HgMgZn2S2Se2 (Ima2)

HgMgZn2S2Se2 was derived from HgZn3S2Se2 (Amm2; itself made from CdZn3Se4 by substitution) by replacing 33.3% of the Zn by Mg in an ordered pattern.

We optimised the atoms and lattice with plane-wave PBEsol in VASP, keeping the symmetry. For comparison we relaxed it with the machine-learned potential MACE-MPA-0.

Computing times, on virtual CPUs of a shared server
Method | k-points | One run
PBEsol (VASP) | 4×4×4 | 3.6 min on 4 CPUs
MACE-MPA-0 | n/a | under 1 s on 1 CPU
One run is the wall time to compute the 16-atom cell from scratch, at fixed geometry with those k-points, plus any analysis of its bands, orbitals and charges, which differs between methods.

Spin-orbit coupling is left out of the properties listed below, though the crystal holds Hg. The formation energy's elemental references include the S8 molecule.

Property | PBEsol | MACE-MPA-0
Band gap (eV) | 0.94 | n/a
Formation energy (eV/atom) | −0.712 | −0.725
Volume per atom (Å³) | 23.14 | 24.42
Bulk modulus (GPa) | n/a | 52
Harmonic-mean electron mass (m_e) | 0.108 | n/a
Harmonic-mean hole mass (m_e) | 0.27 | n/a

In PBEsol the gap is direct in this ordered cell; the valence edge is mainly S p and Se p; the conduction edge is mainly Hg s, Zn s and S s.

At 0 K, MACE-MPA-0 finds no imaginary vibration at the zone centre. Its PBEsol energy of mixing from HgZn3S2Se2 and HgMg3S2Se2 in the Amm2 structure is +8 meV/atom.

The crystal is orthorhombic (Ima2). Its primitive cell in extended XYZ format, in Å:
16
Lattice="0 0 8.1033 0 -8.0628 0 5.6663 4.0314 4.0517" pbc="T T T"
S 1.56 -6.047 3.979
S 1.56 -2.016 4.124
S 1.38 -2.016 8.028
S 1.38 -6.047 8.179
Zn 0.085 0 8.103
Zn 0.085 -4.031 8.103
Zn 2.772 -6.047 2.005
Zn 2.772 -2.016 6.098
Mg 2.732 -2.016 1.997
Mg 2.732 -6.047 6.106
Se 4.216 -0.046 5.964
Se 4.216 -3.985 5.964
Se 4.216 0.046 10.243
Se 4.216 -4.078 10.243
Hg 0.039 -4.031 4.052
Hg 0.039 0 4.052